Tetragonal IrNiGe4 from first principles

This crystal was built from IrCoGe4 (C2/m) by replacing Co by Ni.

How was it computed?
We optimised the atoms and lattice with plane-wave r2SCAN in our DFT code, keeping the symmetry. We then ran RPA@r2SCAN (VASP) on the result. For comparison we relaxed it with the hybrid HSE06 (our DFT code) and PBEsol (our DFT code).

Computing times, on virtual CPUs of a shared AMD EPYC server
Method | k-points | One run
r2SCAN (our DFT code) | 9×9×6 | 42 s on 1 CPU
r2SCAN (GPAW) | 9×9×6 | not given
PBEsol (our DFT code) | 9×9×6 | 25 s on 1 CPU
SCAN (VASP) | 9×9×6 | not given
MS0 (VASP) | 9×9×6 | not given
HSE06 (our DFT code) | 7×7×5 | 32 s on 4 CPUs
RPA@r2SCAN (VASP) | n/a | not given
PBEsol+DMFT (w2dynamics) | 10×10×8 | not given
One run is the wall time to compute the 6-atom cell from scratch, at fixed geometry with those k-points, plus any analysis of its bands, orbitals and charges, which differs between methods. The RPA's time for a cell covers about twenty starts of its program, on the primitive cell and several k-meshes, which count as one run. DMFT's k-points and times are for primitive cells, which can have fewer atoms, and one run covers its bands and all the iterations of its loop.

The properties listed below are for a state with no moment on Ni. The RPA's numerical error is about 5 meV per atom in a crystal with a clear gap and 15 in one without, or at times three times that, so it doesn't resolve smaller differences. Its formation energies count from magnetic elements whose own energies can be 0.1 to 0.2 eV per atom off. HSE06 tends to make a metal's bands too wide and its moments too large, so a GGA is often nearer to measurement. The density of states is a broadened average over interpolated bands, and can be 20% or more from the value at the Fermi level itself.

Where are the atoms?
The crystal is tetragonal (P4/mmm). Its primitive cell in extended XYZ format, in Å:
6
Lattice="2.9035 -2.9037 0.0389 2.9035 2.9037 0.0389 -0.0771 0 5.7628" pbc="T T T"
Ni 0 0 0
Ge 1.393 1.452 4.405
Ge 1.433 1.452 1.396
Ge 1.433 -1.452 1.396
Ge 1.393 -1.452 4.405
Ir 2.865 0 2.92

What does the calculation predict?
Property | Method and value
Formation energy (eV/atom) | r2SCAN gives −0.167, HSE06 gives −0.237, PBEsol gives −0.246, RPA@r2SCAN gives −0.126
Volume per atom (Å³) | r2SCAN gives 16.20, HSE06 gives 16.11, PBEsol gives 16.11
Bulk modulus (GPa) | HSE06 gives 144, PBEsol gives 140
Density of states at E_F (states/eV per atom) | r2SCAN gives 0.28, HSE06 gives 0.27, PBEsol gives 0.30
Shear modulus (GPa) | PBEsol gives 33
Debye temperature from elasticity (K) | PBEsol gives 251

It has no band gap in r2SCAN. It has none in HSE06 either. Dynamical mean-field theory (PBEsol+DMFT in w2dynamics; U = 8.5 eV and J = 0.93 eV on Ni d) describes the paramagnet at 600 K. Such results depend on U and J. The paramagnet is a Fermi liquid. It has a mass enhancement of 1.1 and no large unscreened d moment.

What is known of its stability?
At 0 K, r2SCAN finds no imaginary vibration at the zone centre.